Orthorhombic SrCa2V2O7 from first principles

The starting structure is that of Sr3Sn2O7 (Cmcm), with Sn replaced by V, and the Sr on one of its sites replaced by Ca.

Method
VASP relaxed the atoms and the lattice in PBE+U, with PBE PAW potentials (O, Ca_pv, V_pv, Sr_sv), a 520 eV cutoff, Gaussian smearing of 0.05 eV, U = 3.25 eV on V d and 4×4×4 k-points along the computed cell's own vectors. r2SCAN was run once at that geometry, with no U, from the same starting spins. The spins are collinear and spin–orbit coupling is left out, so no moment has an orbital part. An atom's moment is the part within a sphere round it, so the atoms' moments needn't add up to the cell's. In a test, such moments on V to Ni lay typically 0.2 to 0.4 μB from measured ordered moments. In a test, a search of spin orders like the one below ended with antiparallel spins for three in four known antiferromagnets, and with parallel ones for seven in eight ferromagnets.

Computing times, on virtual CPUs of a shared server
Method | k-points | Work | Runs | Total CPU time
PBE+U (VASP) | 4×4×4 | 1 cell of 24 atoms, relaxed | 9 | 15 h
r2SCAN (VASP) | 4×4×4 | 1 cell of 24 atoms, fixed geometry | 1 | 2.9 h
A total includes any relaxation, mostly from another method's geometry, and further runs for band edges, spin states, other properties or references, whose cells and meshes can differ.

The PBE+U formation energy is against the pure elements, each relaxed by the same method but with no U on V. It includes the fitted corrections of Wang et al. (2021) that the Materials Project uses: −0.687 eV for each O and −1.700 eV for each V. In a test on known compounds, such values lay typically 0.05 eV per atom from measured enthalpies, and over 0.18 in one case of ten. It doesn't show whether the crystal is stable against other compounds.

Structure
The crystal is orthorhombic (Cmcm). Its 24-atom cell in JSON:
{"lattice_angstrom": [[9.4945, -2.8074, 0.0], [9.4945, 2.8074, 0.0], [0.0, 0.0, 5.5559]], "species": ["O", "O", "O", "O", "O", "O", "O", "O", "O", "O", "O", "O", "O", "O", "Ca", "Ca", "Ca", "Ca", "V", "V", "V", "V", "Sr", "Sr"], "fractional": [[0.0921, 0.0921, 0.0], [0.9079, 0.9079, 0.5], [0.9079, 0.9079, 0.0], [0.0921, 0.0921, 0.5], [0.388, 0.388, 0.5], [0.612, 0.612, 0.0], [0.612, 0.612, 0.5], [0.388, 0.388, 0.0], [0.3938, 0.006, 0.75], [0.6062, 0.994, 0.25], [0.7076, 0.2924, 0.25], [0.2924, 0.7076, 0.75], [0.006, 0.3938, 0.25], [0.994, 0.6062, 0.75], [0.4126, 0.9508, 0.25], [0.5874, 0.0492, 0.75], [0.9508, 0.4126, 0.75], [0.0492, 0.5874, 0.25], [0.8524, 0.3544, 0.25], [0.1476, 0.6456, 0.75], [0.6456, 0.1476, 0.25], [0.3544, 0.8524, 0.75], [0.247, 0.753, 0.25], [0.753, 0.247, 0.75]]}

Spin moments in μB, in the same order of atoms:
PBE+U: 0.00 0.00 0.00 0.00 0.00 0.00 0.00 0.00 0.04 0.04 0.00 0.00 −0.04 −0.04 0.00 0.00 0.00 0.00 0.97 0.97 −0.97 −0.97 0.00 0.00
r2SCAN: 0.00 0.00 0.00 0.00 0.00 0.00 0.00 0.00 −0.04 −0.04 0.00 0.00 0.04 0.04 0.00 0.00 0.00 0.00 −0.89 −0.89 0.89 0.89 0.00 0.00

Results
Net spin moment of the 24-atom cell: PBE+U gives 0.00 μB, r2SCAN gives 0.01 μB
Formation energy: PBE+U gives −3.004 eV/atom
Volume: PBE+U gives 12.34 Å³ per atom

In PBE+U the state given has antiparallel spins that cancel, and a gap at the computed k-points. Its spins started with sizes of 3 μB on V. The crystal was first relaxed from a start with parallel spins, and two other patterns of signs were then tried at that geometry. The lower lay 210 meV per atom of V below the first state, so it was relaxed in its turn and is the one given. The first had parallel spins, with a net moment of 4.00 μB for this cell. An order that wasn't tried may lie lower. The relaxation kept the symmetry of the atoms and their starting spins. Any distortions of under 0.02 Å were then averaged out.